Relaxed structures: Cd5ZnTe6

In Cd5ZnTe6, every Te atom was replaced by S or Se. Each began in the structure of Cd5ZnTe6, and the atoms and the lattice relaxed within its symmetry.

Cd5ZnS6 (C2/m), unstable to distortion according to a learned potential, relaxed in r2SCAN (VASP):
{"group": "C2/m", "cell": {"a": 19.88, "b": 3.84, "c": 6.622, "beta": 109.15}, "sites": [["Cd", "2a", 0, 0, 0], ["Cd", "4i", 0.1648, 0, 0.5027], ["Cd", "4i", 0.1662, 0.5, 0.9931], ["S", "4i", 0.0738, 0.5, 0.2817], ["S", "4i", 0.0846, 0, 0.7604], ["S", "4i", 0.2443, 0, 0.2495], ["Zn", "2d", 0, 0.5, 0.5]]}

Cd5ZnS6 (C2/m), unstable to distortion according to a learned potential, relaxed in PBE (VASP):
{"group": "C2/m", "cell": {"a": 20.102, "b": 3.873, "c": 6.704, "beta": 109.18}, "sites": [["Cd", "2a", 0, 0, 0], ["Cd", "4i", 0.1637, 0, 0.502], ["Cd", "4i", 0.1685, 0.5, 0.9915], ["S", "4i", 0.0724, 0.5, 0.2898], ["S", "4i", 0.0867, 0, 0.7731], ["S", "4i", 0.2443, 0, 0.2534], ["Zn", "2d", 0, 0.5, 0.5]]}

Cd5ZnSe6 (C2/m), unstable to distortion according to a learned potential, relaxed in r2SCAN (VASP):
{"group": "C2/m", "cell": {"a": 20.815, "b": 4.007, "c": 6.935, "beta": 109.2}, "sites": [["Cd", "2a", 0, 0, 0], ["Cd", "4i", 0.164, 0, 0.5024], ["Cd", "4i", 0.1685, 0.5, 0.9911], ["Se", "4i", 0.0728, 0.5, 0.2856], ["Se", "4i", 0.0865, 0, 0.7695], ["Se", "4i", 0.2441, 0, 0.2531], ["Zn", "2d", 0, 0.5, 0.5]]}

Cd5ZnSe6 (C2/m), unstable to distortion according to a learned potential, relaxed in PBE (VASP):
{"group": "C2/m", "cell": {"a": 21.03, "b": 4.042, "c": 7.144, "beta": 109.69}, "sites": [["Cd", "2a", 0, 0, 0], ["Cd", "4i", 0.165, 0, 0.8321], ["Cd", "4i", 0.1694, 0.5, 0.3539], ["Se", "4i", 0.0754, 0.5, 0.8431], ["Se", "4i", 0.0839, 0, 0.3773], ["Se", "4i", 0.2467, 0, 0.2395], ["Zn", "2d", 0, 0.5, 0.5]]}
